Crystal record: Ti7NiSi8 (Pm)

The starting structure is that of TiSi (Pnma), with 1/8 of the Ti replaced by Ni in one ordered arrangement.

PBEsol: plane-wave DFT (GPAW), gave the structure
PET-OMat-S: machine-learned potential, relaxed for itself
r2SCAN: meta-GGA DFT (Quantum ESPRESSO), at the PBEsol geometry

Computing times, on virtual CPUs of a shared server
Method | k-points | One run
PBEsol (GPAW) | 5×8×3 | 2.9 min on 8 CPUs
r2SCAN (Quantum ESPRESSO) | 5×8×3 | not given
PET-OMat-S | n/a | under 1 s on 1 CPU
One run is the wall time to compute the 16-atom cell from scratch, at fixed geometry with those k-points, plus any analysis of its bands, orbitals and charges, which differs between methods.

The density of states is a broadened average over interpolated bands, and can be 20% or more from the value at the Fermi level itself. The properties listed below are for a state with no moment on Ni.

The crystal is monoclinic (Pm). Its primitive cell in extended XYZ format, in Å:
16
Lattice="0 6.3203 0.0002 3.6293 0 0 0 0.3812 -9.9283" pbc="T T T"
Si 0 3.842 -4.151
Si 1.815 2.81 -0.723
Si 1.815 6.028 -1.796
Si 0 6.447 -3.347
Si 0 3.76 -9.175
Si 1.815 3.228 -5.599
Si 1.815 6.364 -6.709
Si 0 0.622 -8.153
Ti 0 4.259 -1.703
Ti 1.815 2.036 -3.154
Ti 0 1.04 -0.673
Ti 0 4.583 -6.784
Ti 1.815 2.4 -8.005
Ti 1.815 5.574 -9.283
Ti 0 1.449 -5.585
Ni 1.815 5.489 -4.584

At 0 K, PET-OMat-S finds no imaginary vibration in a supercell of 64 atoms.

Formation energy (eV/atom): PBEsol gives −0.716, PET-OMat-S gives −0.654
Volume per atom (Å³): PBEsol gives 14.23, PET-OMat-S gives 14.62
Bulk modulus (GPa): PET-OMat-S gives 142
Density of states within 0.4 eV of E_F (states/eV per atom): PBEsol gives 0.58, r2SCAN gives 0.53

It has no band gap in PBEsol, and the states at the Fermi level are mainly Ti d.